Relaxed structures: Cs4Cl3Br

One point defect at a time was put into Cs4Cl3Br: Cl vacancy; Br-on-Cl antisite; Cs vacancy (next to 2 Br and 4 Cl). The perfect cell has 32 atoms. Its lattice was held, and the atoms relaxed.

Cs4Cl3Br (Pm-3m), relaxed in r2SCAN+rVV10:
{"group": "Pm-3m", "cell": {"a": 7.009}, "sites": [["Br", "1a", 0, 0, 0], ["Cl", "3c", 0, 0.5, 0.5], ["Cs", "1b", 0.5, 0.5, 0.5], ["Cs", "3d", 0, 0, 0.5]]}

A neutral Cl vacancy in Cs4Cl3Br (Pm-3m), 32-atom cell, spin-polarized, relaxed in r2SCAN:
{"group": "I4/mmm", "cell": {"a": 14.189, "c": 14.189}, "sites": [["Br", "8h", 0.2497, 0.2497, 0.5], ["Cl", "2b", 0, 0, 0.5], ["Cl", "4c", 0, 0.5, 0], ["Cl", "16n", 0, 0.2506, 0.2506], ["Cs", "4d", 0, 0.5, 0.25], ["Cs", "4e", 0, 0, 0.254], ["Cs", "8f", 0.25, 0.25, 0.25], ["Cs", "8i", 0, 0.2545, 0], ["Cs", "8j", 0, 0.25, 0.5]]}

A neutral Cl vacancy in Cs4Cl3Br (Pm-3m), 32-atom cell, spin-polarized, relaxed in PBEsol:
{"group": "I4/mmm", "cell": {"a": 13.965, "c": 13.965}, "sites": [["Br", "8h", 0.2499, 0.2499, 0.5], ["Cl", "2b", 0, 0, 0.5], ["Cl", "4c", 0, 0.5, 0], ["Cl", "16n", 0, 0.2504, 0.2504], ["Cs", "4d", 0, 0.5, 0.25], ["Cs", "4e", 0, 0, 0.2543], ["Cs", "8f", 0.25, 0.25, 0.25], ["Cs", "8i", 0, 0.255, 0], ["Cs", "8j", 0, 0.2499, 0.5]]}

A neutral Cl vacancy in Cs4Cl3Br (Pm-3m), 32-atom cell, spin-polarized, relaxed in r2SCAN+rVV10:
{"group": "I4/mmm", "cell": {"a": 14.018, "c": 14.018}, "sites": [["Br", "8h", 0.2497, 0.2497, 0.5], ["Cl", "2b", 0, 0, 0.5], ["Cl", "4c", 0, 0.5, 0], ["Cl", "16n", 0, 0.2505, 0.2506], ["Cs", "4d", 0, 0.5, 0.25], ["Cs", "4e", 0, 0, 0.2533], ["Cs", "8f", 0.25, 0.25, 0.25], ["Cs", "8i", 0, 0.2537, 0], ["Cs", "8j", 0, 0.25, 0.5]]}

A neutral Br-on-Cl antisite in Cs4Cl3Br (Pm-3m), 32-atom cell, relaxed in r2SCAN:
{"group": "I4/mmm", "cell": {"a": 14.189, "c": 14.189}, "sites": [["Br", "2a", 0, 0, 0], ["Br", "8h", 0.2498, 0.2498, 0.5], ["Cl", "2b", 0, 0, 0.5], ["Cl", "4c", 0, 0.5, 0], ["Cl", "16n", 0, 0.2506, 0.2507], ["Cs", "4d", 0, 0.5, 0.25], ["Cs", "4e", 0, 0, 0.2547], ["Cs", "8f", 0.25, 0.25, 0.25], ["Cs", "8i", 0, 0.255, 0], ["Cs", "8j", 0, 0.25, 0.5]]}

A neutral Br-on-Cl antisite in Cs4Cl3Br (Pm-3m), 32-atom cell, relaxed in PBEsol:
{"group": "I4/mmm", "cell": {"a": 13.965, "c": 13.965}, "sites": [["Br", "2a", 0, 0, 0], ["Br", "8h", 0.2498, 0.2498, 0.5], ["Cl", "2b", 0, 0, 0.5], ["Cl", "4c", 0, 0.5, 0], ["Cl", "16n", 0, 0.2506, 0.2507], ["Cs", "4d", 0, 0.5, 0.25], ["Cs", "4e", 0, 0, 0.2546], ["Cs", "8f", 0.25, 0.25, 0.25], ["Cs", "8i", 0, 0.2549, 0], ["Cs", "8j", 0, 0.25, 0.5]]}

A neutral Br-on-Cl antisite in Cs4Cl3Br (Pm-3m), 32-atom cell, relaxed in r2SCAN+rVV10:
{"group": "I4/mmm", "cell": {"a": 14.018, "c": 14.018}, "sites": [["Br", "2a", 0, 0, 0], ["Br", "8h", 0.2498, 0.2498, 0.5], ["Cl", "2b", 0, 0, 0.5], ["Cl", "4c", 0, 0.5, 0], ["Cl", "16n", 0, 0.2505, 0.2506], ["Cs", "4d", 0, 0.5, 0.25], ["Cs", "4e", 0, 0, 0.2548], ["Cs", "8f", 0.25, 0.25, 0.25], ["Cs", "8i", 0, 0.2551, 0], ["Cs", "8j", 0, 0.25, 0.5]]}

A neutral Cs vacancy (next to 2 Br and 4 Cl) in Cs4Cl3Br (Pm-3m), 32-atom cell, spin-polarized, relaxed in r2SCAN:
{"group": "I4/mmm", "cell": {"a": 14.189, "c": 14.189}, "sites": [["Br", "4d", 0, 0.5, 0.25], ["Br", "4e", 0, 0, 0.2468], ["Cl", "8f", 0.25, 0.25, 0.25], ["Cl", "8i", 0, 0.2491, 0], ["Cl", "8j", 0, 0.2645, 0.5], ["Cs", "2a", 0, 0, 0], ["Cs", "4c", 0, 0.5, 0], ["Cs", "8h", 0.2484, 0.2484, 0.5], ["Cs", "16n", 0, 0.2489, 0.2521]]}

A neutral Cs vacancy (next to 2 Br and 4 Cl) in Cs4Cl3Br (Pm-3m), 32-atom cell, spin-polarized, relaxed in PBEsol:
{"group": "I4/mmm", "cell": {"a": 13.965, "c": 13.965}, "sites": [["Br", "4d", 0, 0.5, 0.25], ["Br", "4e", 0, 0, 0.2479], ["Cl", "8f", 0.25, 0.25, 0.25], ["Cl", "8i", 0, 0.249, 0], ["Cl", "8j", 0, 0.2651, 0.5], ["Cs", "2a", 0, 0, 0], ["Cs", "4c", 0, 0.5, 0], ["Cs", "8h", 0.2484, 0.2484, 0.5], ["Cs", "16n", 0, 0.2487, 0.2522]]}

A neutral Cs vacancy (next to 2 Br and 4 Cl) in Cs4Cl3Br (Pm-3m), 32-atom cell, spin-polarized, relaxed in r2SCAN+rVV10:
{"group": "I4/mmm", "cell": {"a": 14.018, "c": 14.018}, "sites": [["Br", "4d", 0, 0.5, 0.25], ["Br", "4e", 0, 0, 0.2513], ["Cl", "8f", 0.25, 0.25, 0.25], ["Cl", "8i", 0, 0.2491, 0], ["Cl", "8j", 0, 0.2629, 0.5], ["Cs", "2a", 0, 0, 0], ["Cs", "4c", 0, 0.5, 0], ["Cs", "8h", 0.2482, 0.2482, 0.5], ["Cs", "16n", 0, 0.2489, 0.2517]]}
